Tetragonal LiPtH from first principles

LiPtH was built from LiPdH (P4/mmm) by replacing Pd by Pt.

How was it computed?
Structure relaxed by r2SCAN in our DFT code. Relaxed separately: the hybrid HSE06 (our DFT code).

Computing times, on virtual CPUs of a shared Intel Xeon server
Method | k-points | One run
r2SCAN (our DFT code) | 12×12×9 | 27 s on 1 CPU
r2SCAN (VASP) | 12×12×9 | not given
r2SCAN+SOC (our DFT code) | 12×12×9 | 47 s on 1 CPU
HSE06 (our DFT code) | 10×10×7 | 44 s on 2 CPUs
RPA@r2SCAN (VASP) | n/a | not given
One run is the wall time to compute the 3-atom cell from scratch, at fixed geometry with those k-points, plus any analysis of its bands, orbitals and charges, which differs between methods. The RPA's time for a cell covers about twenty starts of its program, on the primitive cell and several k-meshes, which count as one run.

The plasma energy is the unscreened one, from the bands' slopes on the Fermi surface, which was sampled on a fine grid of its own, and not on the k-mesh. It is not the plasmon's energy, which is shifted by transitions between bands. Among metals that have been measured, Drude fits to optical data mostly come within 10% of such values for simple and noble metals. They are up to about 40% lower for transition metals and their compounds, and lower still for strongly correlated ones. The mean over directions is a root mean square. Spin-orbit coupling can matter with Pt: in tests on metals with 5d elements, it lowered the plasma energy by 5% typically and 17% at most. The product ρλ of resistivity and mean free path follows from the Fermi surface alone, which was sampled on a fine grid of its own, and not on the k-mesh. It assumes one mean free path λ for all electrons, and gives neither ρ nor λ by itself. The smaller it is, the less resistivity a thin film's or wire's surfaces add. As a guide to real films it is rough: among metals that have been measured, fits to resistivity against thickness match it for some, and are larger for most, at times tenfold. The mean over directions is a harmonic one. Spin-orbit coupling can matter with Pt: in tests on W and Pt, it raised ρλ by 10 to 25%. HSE06 tends to make a metal's bands too wide and its moments too large, so a GGA is often nearer to measurement.

Where are the atoms?
The crystal is tetragonal, P4/mmm (No. 123), with a = 2.775 Å, c = 3.956 Å. Its sites are H 1b (0, 0, 1/2); Li 1a (0, 0, 0); Pt 1d (1/2, 1/2, 1/2).

What does the calculation predict?
Formation energy (eV/atom): r2SCAN gives −0.432, HSE06 gives −0.496
Volume per atom (Å³): r2SCAN gives 10.15, HSE06 gives 10.14
Drude plasma energy (mean over directions), in eV: r2SCAN gives 6.36
Resistivity times mean free path, ρλ (mean over directions), in 10⁻¹⁶ Ω m²: r2SCAN gives 13.6

It has no band gap in r2SCAN. It has none in HSE06 either.

What is known of its stability?
At 0 K, PBEsol in our DFT code finds an imaginary vibration in a supercell of 225 atoms, which may only come from too few k-points. The RPA's numerical error is about 5 meV per atom in a crystal with a clear gap and 15 in one without, or at times three times that, so it doesn't resolve smaller differences. In RPA@r2SCAN (VASP), at the r2SCAN geometry, this crystal's formation energy from the elements is −0.337 eV/atom.